Relaxed structures: Mn2CoGe

In Mn2CoGe, a fraction x of the Ge atoms was replaced by Si. Every composition used one cell of 16 atoms with 4 of these sites, and the atoms and the lattice relaxed.

Mn2CoGe (F-43m), spin-polarized, relaxed in r2SCAN (VASP):
{"group": "F-43m", "cell": {"a": 5.953}, "sites": [["Co", "4b", 0, 0, 0.5], ["Ge", "4d", 0.25, 0.25, 0.75], ["Mn", "4a", 0, 0, 0], ["Mn", "4c", 0.25, 0.25, 0.25]]}

Mn8Co4SiGe3 (P-43m), spin-polarized, relaxed in PBEsol (VASP):
{"group": "P-43m", "cell": {"a": 5.623}, "sites": [["Co", "4e", 0.2468, 0.2468, 0.7532], ["Ge", "3c", 0, 0.5, 0.5], ["Mn", "1b", 0.5, 0.5, 0.5], ["Mn", "3d", 0, 0, 0.5], ["Mn", "4e", 0.2459, 0.2459, 0.2459], ["Si", "1a", 0, 0, 0]]}

Mn4Co2SiGe (P-4m2), spin-polarized, relaxed in r2SCAN (VASP) (doubtful):
{"group": "P-4m2", "cell": {"a": 4.04, "c": 5.723}, "sites": [["Co", "2g", 0, 0.5, 0.7554], ["Ge", "1d", 0, 0, 0.5], ["Mn", "1a", 0, 0, 0], ["Mn", "1c", 0.5, 0.5, 0.5], ["Mn", "2g", 0, 0.5, 0.2436], ["Si", "1b", 0.5, 0.5, 0]]}

Mn8Co4Si3Ge (P-43m), spin-polarized, relaxed in PBEsol (VASP):
{"group": "P-43m", "cell": {"a": 5.573}, "sites": [["Co", "4e", 0.2474, 0.2474, 0.2474], ["Ge", "1b", 0.5, 0.5, 0.5], ["Mn", "1a", 0, 0, 0], ["Mn", "3c", 0, 0.5, 0.5], ["Mn", "4e", 0.2466, 0.2466, 0.7534], ["Si", "3d", 0, 0, 0.5]]}
